Relaxed structures: W3MoGe2Si6

In W3MoGe2Si6, every Mo atom was replaced by Co, Nb or Ta. Each began in the structure of W3MoGe2Si6, and the atoms and the lattice relaxed within its symmetry.

W3MoGe2Si6 (C2/m), relaxed in PBE (VASP):
{"group": "C2/m", "cell": {"a": 8.605, "b": 3.256, "c": 12.616, "beta": 106.94}, "sites": [["Ge", "4i", 0.2486, 0, 0.9129], ["Mo", "2d", 0, 0.5, 0.5], ["Si", "4i", 0.0006, 0, 0.3369], ["Si", "4i", 0.0063, 0.5, 0.1709], ["Si", "4i", 0.2479, 0, 0.5822], ["W", "2a", 0, 0, 0], ["W", "4i", 0.2486, 0.5, 0.7448]]}
